Computed properties of CsRbSnBrI5 (Imm2)

This crystal was built from Cs2SnClI5 (I4mm; itself made from Cs2SnI6 by substitution) by replacing 50% of the Cs by Rb in an ordered pattern, then replacing Cl by Br.

r2SCAN: meta-GGA DFT (VASP), gave the structure
PBEsol: plane-wave DFT (GPAW), relaxed for itself
PET-MAD-S 1.6: machine-learned potential, relaxed for itself
LAK: meta-GGA DFT (VASP), at the r2SCAN geometry

Computing times, on virtual CPUs of a shared server
Method | k-points | One run
r2SCAN (VASP) | 4×4×4 | not given
r2SCAN (GPAW) | 4×4×4 | 14 min on 8 CPUs
PBEsol (GPAW) | 4×4×4 | 4.8 min on 2 CPUs
LAK (VASP) | 4×4×4 | not given
PET-MAD-S 1.6 | n/a | under 1 s on 1 CPU
One run is the wall time to compute the 9-atom cell from scratch, at fixed geometry with those k-points, plus any analysis of its bands, orbitals and charges, which differs between methods.

Spin-orbit coupling is left out of the properties listed below, though the crystal holds I. The formation energy's elemental references include the Br2 molecule and the I2 molecule.

Method | Band gap (eV) | Formation energy (eV/atom) | Volume per atom (Å³) | Harmonic-mean electron mass (m_e)
r2SCAN | 0.52 | −1.253 | 43.98 | 0.262
PBEsol | 0.00 | −1.161 | 41.29 | n/a
PET-MAD-S 1.6 | n/a | −1.260 | 42.89 | n/a
LAK | 0.68 | n/a | n/a | 0.266

In r2SCAN the gap is direct; the valence edge is mainly I p; the conduction edge is mainly Sn s and I p.

At 0 K, PET-MAD-S 1.6 finds it unstable, with imaginary vibration at the zone centre (down to 28i cm⁻¹).

{"space_group": "Imm2 (No. 44)", "abc_angstrom": [8.265, 8.302, 11.537], "angles": [90, 90, 90], "sites": [["Br", "2a", 0, 0, 0.7676], ["Sn", "2a", 0, 0, 0.997], ["I", "8e", 0.2541, 0.2548, 0.4976], ["I", "2a", 0, 0, 0.2464], ["Rb", "2b", 0.5, 0, 0.2501], ["Cs", "2b", 0, 0.5, 0.2485]]}

Sn has 1 Br at 2.65 and 5 I at 2.88 Å.